Relaxed structures: YScAl2N4

Biaxial strain was applied to YScAl2N4 in the (001) plane. Positive strain is tensile. Indices refer to the conventional cell of the ordered crystal (Pmm2). The atoms and the rest of the lattice relaxed, so that the only stress is the imposed one.

YScAl2N4 (Pmm2), -1% biaxial strain in the (001) plane, relaxed in PBE (VASP):
{"group": "Pmm2", "cell": {"a": 3.048, "b": 4.546, "c": 6.217}, "sites": [["Al", "1a", 0, 0, 0.9917], ["Al", "1d", 0.5, 0.5, 0.7505], ["N", "1b", 0, 0.5, 0.5274], ["N", "1b", 0, 0.5, 0.964], ["N", "1c", 0.5, 0, 0.2369], ["N", "1c", 0.5, 0, 0.7715], ["Sc", "1a", 0, 0, 0.5193], ["Y", "1d", 0.5, 0.5, 0.2386]]}

YScAl2N4 (Pmm2), -2% biaxial strain in the (001) plane, relaxed in PBE (VASP):
{"group": "Pmm2", "cell": {"a": 3.018, "b": 4.5, "c": 6.247}, "sites": [["Al", "1a", 0, 0, 0.9908], ["Al", "1d", 0.5, 0.5, 0.7509], ["N", "1b", 0, 0.5, 0.528], ["N", "1b", 0, 0.5, 0.9638], ["N", "1c", 0.5, 0, 0.2366], ["N", "1c", 0.5, 0, 0.7718], ["Sc", "1a", 0, 0, 0.5197], ["Y", "1d", 0.5, 0.5, 0.2384]]}

YScAl2N4 (Pmm2), -3% biaxial strain in the (001) plane, relaxed in PBE (VASP):
{"group": "Pmm2", "cell": {"a": 2.987, "b": 4.454, "c": 6.28}, "sites": [["Al", "1a", 0, 0, 0.9897], ["Al", "1d", 0.5, 0.5, 0.7513], ["N", "1b", 0, 0.5, 0.5286], ["N", "1b", 0, 0.5, 0.9636], ["N", "1c", 0.5, 0, 0.2365], ["N", "1c", 0.5, 0, 0.772], ["Sc", "1a", 0, 0, 0.5201], ["Y", "1d", 0.5, 0.5, 0.2382]]}

YScAl2N4 (Pmm2), -3% biaxial strain in the (001) plane, other dimensions held, relaxed in PBE (VASP):
{"group": "Pmm2", "cell": {"a": 2.987, "b": 4.454, "c": 6.189}, "sites": [["Al", "1a", 0, 0, 0.9911], ["Al", "1d", 0.5, 0.5, 0.7507], ["N", "1b", 0, 0.5, 0.5282], ["N", "1b", 0, 0.5, 0.9636], ["N", "1c", 0.5, 0, 0.2367], ["N", "1c", 0.5, 0, 0.772], ["Sc", "1a", 0, 0, 0.5192], ["Y", "1d", 0.5, 0.5, 0.2385]]}
